Relaxed structures: Ga3AlAs4

Biaxial strain was applied to Ga3AlAs4 in the (100) plane. Positive strain is tensile. Indices refer to the conventional cell of the ordered crystal (Pmm2). On the cubic axes of the simpler crystal in which Al and Ga aren't told apart, (100) is of the type {110}. The atoms and the rest of the lattice relaxed, so that the only stress is the imposed one.

Ga3AlAs4 (Pmm2), -2% biaxial strain in the (100) plane, relaxed in PBEsol (VASP):
{"group": "Pmm2", "cell": {"a": 4.06, "b": 7.864, "c": 5.543}, "sites": [["Al", "1d", 0.5, 0.5, 0.4965], ["As", "1a", 0, 0, 0.2534], ["As", "1b", 0, 0.5, 0.2519], ["As", "2h", 0.5, 0.2499, 0.7525], ["Ga", "1c", 0.5, 0, 0.4982], ["Ga", "2g", 0, 0.2492, 0.9975]]}

Ga3AlAs4 (Pmm2), -1% biaxial strain in the (100) plane, relaxed in PBEsol (VASP):
{"group": "Pmm2", "cell": {"a": 4.034, "b": 7.944, "c": 5.599}, "sites": [["Al", "1d", 0.5, 0.5, 0.498], ["As", "1a", 0, 0, 0.2521], ["As", "1b", 0, 0.5, 0.2504], ["As", "2h", 0.5, 0.2498, 0.7511], ["Ga", "1c", 0.5, 0, 0.4995], ["Ga", "2g", 0, 0.2492, 0.9989]]}

Ga3AlAs4 (Pmm2), +1% biaxial strain in the (100) plane, relaxed in PBEsol (VASP):
{"group": "Pmm2", "cell": {"a": 3.988, "b": 8.104, "c": 5.712}, "sites": [["Al", "1d", 0.5, 0.5, 0.5003], ["As", "1a", 0, 0, 0.2499], ["As", "1b", 0, 0.5, 0.248], ["As", "2h", 0.5, 0.2497, 0.7489], ["Ga", "1c", 0.5, 0, 0.5017], ["Ga", "2g", 0, 0.2493, 0.0011]]}

Ga3AlAs4 (Pmm2), +2% biaxial strain in the (100) plane, relaxed in PBEsol (VASP):
{"group": "Pmm2", "cell": {"a": 3.968, "b": 8.185, "c": 5.769}, "sites": [["Al", "1d", 0.5, 0.5, 0.5013], ["As", "1a", 0, 0, 0.249], ["As", "1b", 0, 0.5, 0.2471], ["As", "2h", 0.5, 0.2497, 0.7481], ["Ga", "1c", 0.5, 0, 0.5026], ["Ga", "2g", 0, 0.2493, 0.002]]}

Ga3AlAs4 (Pmm2), +2% biaxial strain in the (100) plane, other dimensions held, relaxed in PBEsol (VASP):
{"group": "Pmm2", "cell": {"a": 4.01, "b": 8.185, "c": 5.769}, "sites": [["Al", "1d", 0.5, 0.5, 0.5006], ["As", "1a", 0, 0, 0.2496], ["As", "1b", 0, 0.5, 0.248], ["As", "2h", 0.5, 0.2497, 0.7487], ["Ga", "1c", 0.5, 0, 0.5019], ["Ga", "2g", 0, 0.2493, 0.0013]]}
